Crystal record: NaLi3Nb4O12 (Im-3m)

NaLi3Nb4O12 was modelled from KNbO3 (Pm-3m) by replacing 25% of the K by Na in an ordered pattern, then replacing K by Li.

We optimised the atoms and lattice with plane-wave HSE06 in VASP, keeping the symmetry. For comparison we relaxed it with r2SCAN (VASP) and the machine-learned potential SevenNet-0.

Computing times, on virtual CPUs of a shared Intel Xeon server
Method | k-points | One run
HSE06 (VASP) | 3×3×3 | 11 min on 16 CPUs
r2SCAN (VASP) | 4×4×4 | 4.9 min on 1 CPU
r2SCAN+rVV10 (VASP) | 4×4×4 | 3.6 min on 4 CPUs
DD-PBE0 (VASP) | 2×2×2 | 3.2 min on 6 CPUs
HSE06+BSE (VASP) | 5×5×5 | 40 min on 16 CPUs
SevenNet-0 | n/a | under 1 s on 1 CPU
One run is the wall time to compute the 20-atom cell from scratch, at fixed geometry with those k-points, plus any analysis of its bands, orbitals and charges, which differs between methods. One run of DD-PBE0 (VASP) leaves out the run for its permittivity. Semilocal runs correct the energies, forces and stresses of HSE06 (VASP) for a coarse k-mesh, and a single run's time leaves them out. The time of a method with +BSE in its name includes its semilocal bands and screening, but not the run whose gap it borrows.

A machine-learned potential finds that this structure, once disturbed, distorts and gains at least 116 meV per atom. The HSE06 k-mesh is coarse, which can put its gap about 0.05 eV off.

The crystal is cubic (Im-3m). Its primitive cell in POSCAR format:
NaLi3Nb4O12
1.0
0 0 6.7827
5.5381 -3.1974 -2.2609
0 6.3948 -2.2609
O Na Li Nb
12 1 3 4
Direct
0.5007 0.2504 0.2504
0.4993 0.7496 0.7496
0 0.2504 0.7496
0 0.7496 0.2504
0.2504 0.7496 0
0.2504 0.2504 0.5007
0.7496 0.7496 0.4993
0.7496 0.2504 0
0.2504 0 0.7496
0.2504 0.5007 0.2504
0.7496 0 0.2504
0.7496 0.4993 0.7496
0 0 0
0 0.5 0.5
0.5 0 0.5
0.5 0.5 0
0.5 0 0
0.5 0.5 0.5
0 0 0.5
0 0.5 0

Nb has 6 O at 1.96 Å.

Band gap (eV): HSE06 gives 3.05, r2SCAN gives 2.10
Formation energy (eV/atom): HSE06 gives −2.566, r2SCAN gives −2.694, SevenNet-0 gives −2.363
Volume per atom (Å³): HSE06 gives 12.01, r2SCAN gives 12.19, SevenNet-0 gives 12.76
Harmonic-mean electron mass (m_e): HSE06 gives 0.401
Highest TO phonon at Γ (cm⁻¹): SevenNet-0 gives 899

In HSE06 the gap is nearly direct; the conduction edge is mainly Nb d. Excitons were added by the Bethe-Salpeter equation (HSE06+BSE, in VASP), on r2SCAN bands moved rigidly to the gap of HSE06. In tests, such excitons' binding energies lay 10 to 90% above those of published calculations. The ions are held still. In a polar crystal their screening weakens the real binding, at times severalfold if it is well under 1 eV. The equation's k-mesh and limited bands can put its refractive index 5% off, or 10% near the absorption edge. HSE06's gap is often 1 to 3 eV too narrow in a wide-gap crystal, and about 1 eV in a thin film, which puts the excitons too low by as much, and an index up to 15% too high. In HSE06+BSE, the lowest direct exciton's binding energy is 0.39 eV and the mean refractive index at 589 nm is 2.46. The binding energy counts from the smallest direct gap, and that exciton is dark or weak.

At 0 K, PBEsol in the program VASP finds it unstable, with imaginary vibration at the zone centre (down to 231i cm⁻¹).